Crystal record: Li4IClBr2 (I-4)

Li4IClBr2 was derived from Li2ClBr (I-42d) by replacing 50% of the Cl by I in an ordered pattern.

How was it computed?
r2SCAN: meta-GGA DFT (our DFT code), gave the structure
HSE06: hybrid DFT (our DFT code), at the r2SCAN geometry
PBEsol: plane-wave DFT (our DFT code), relaxed for itself

Computing times, on virtual CPUs of a shared AMD EPYC server
Method | k-points | One run
r2SCAN (our DFT code) | 6×6×6 | 51 s on 1 CPU
PBEsol (our DFT code) | 6×6×6 | 34 s on 1 CPU
r2SCAN+D3(BJ)-ATM (our DFT code) | 6×6×6 | 27 s on 1 CPU
TASK (VASP) | 6×6×6 | not given
r2SCANh (VASP) | 4×4×4 | not given
HSE06 (our DFT code) | 4×4×4 | 33 s on 2 CPUs
HSE06+BSE (VASP) | 6×6×6 | not given
One run is the wall time to compute the 8-atom cell from scratch, at fixed geometry with those k-points, plus any analysis of its bands, orbitals and charges, which differs between methods. The time of a method with +BSE in its name includes its semilocal bands and screening, but not the run whose gap it borrows.

Spin-orbit coupling is left out of the properties listed below, though the crystal holds I. The formation energy's elemental references include the Br2 molecule and the I2 molecule.

Where are the atoms?
{"space_group": "I-4 (No. 82)", "abc_angstrom": [5.919, 5.919, 11.689], "angles": [90, 90, 90], "sites": [["Li", "8g", 0.2232, 0.2541, 0.3864], ["I", "2d", 0.5, 0, 0.25], ["Cl", "2b", 0, 0, 0.5], ["Br", "2c", 0, 0.5, 0.25], ["Br", "2a", 0, 0, 0]]}

What does the calculation predict?
Band gap (eV): r2SCAN gives 5.13, HSE06 gives 5.62, PBEsol gives 4.43
Formation energy (eV/atom): r2SCAN gives −1.798, PBEsol gives −1.627
Volume per atom (Å³): r2SCAN gives 25.60, PBEsol gives 24.97
Mean static permittivity: r2SCAN gives 4.8, PBEsol gives 5.0
Bulk modulus (GPa): PBEsol gives 21
Harmonic-mean electron mass (m_e): r2SCAN gives 0.454, PBEsol gives 0.435

In r2SCAN the gap is indirect; the valence edge is mainly I p and Br p. TASK in the program VASP disagrees on the band gap, giving 7.42 eV. Excitons were added by the Bethe-Salpeter equation (HSE06+BSE, in VASP), on PBEsol bands moved rigidly to the gap of HSE06. In tests, such excitons' binding energies lay up to 35% above those of published calculations. The ions are held still. In a polar crystal their screening weakens the real binding, at times severalfold if it is well under 1 eV. The equation's k-mesh and limited bands can put its refractive index 5% off, or 10% near the absorption edge. HSE06's gap is often 1 to 3 eV too narrow in a wide-gap crystal, and about 1 eV in a thin film, which puts the excitons too low by as much, and an index up to 15% too high. In HSE06+BSE, the lowest direct exciton's binding energy is 0.65 eV, the lowest bright exciton's energy is 5.02 eV and the mean refractive index at 589 nm is 1.86. The binding energy counts from the smallest direct gap, and that exciton is bright.

What is known of its stability?
At 0 K, r2SCAN finds no imaginary vibration at the zone centre. Its r2SCAN energy of mixing from Li2ClBr and Li2IBr in the I-42d structure is +8 meV/atom.